Relaxed structures: SnSi4C5

One point defect at a time was put into SnSi4C5: C vacancy (site 3 of 5); C vacancy (site 5 of 5); C-on-Si antisite (site 3 of 4). The perfect cell has 40 atoms. Its lattice was held, and the atoms relaxed.

A neutral C-on-Si antisite (site 3 of 4) in SnSi4C5 (R3m), 40-atom cell, relaxed in PBEsol (GPAW):
{"group": "R3m", "cell": {"a": 6.354, "c": 39.233}, "sites": [["C", "3a", 0, 0, 0.098], ["C", "3a", 0, 0, 0.3643], ["C", "3a", 0, 0, 0.4938], ["C", "3a", 0, 0, 0.6365], ["C", "3a", 0, 0, 0.9132], ["C", "3a", 0, 0, 0.9531], ["C", "9b", 0.0005, 0.5002, 0.097], ["C", "9b", 0.0024, 0.5012, 0.4951], ["C", "9b", 0.0297, 0.5149, 0.6346], ["C", "9b", 0.167, 0.3341, 0.7001], ["C", "9b", 0.1679, 0.3358, 0.2398], ["Si", "3a", 0, 0, 0.1468], ["Si", "3a", 0, 0, 0.4138], ["Si", "3a", 0, 0, 0.6846], ["Si", "9b", 0.0069, 0.5035, 0.6832], ["Si", "9b", 0.1668, 0.3335, 0.4791], ["Si", "9b", 0.167, 0.334, 0.7483], ["Si", "9b", 0.1694, 0.3388, 0.2868], ["Sn", "3a", 0, 0, 0.5491], ["Sn", "9b", 0.0077, 0.5038, 0.5517]]}
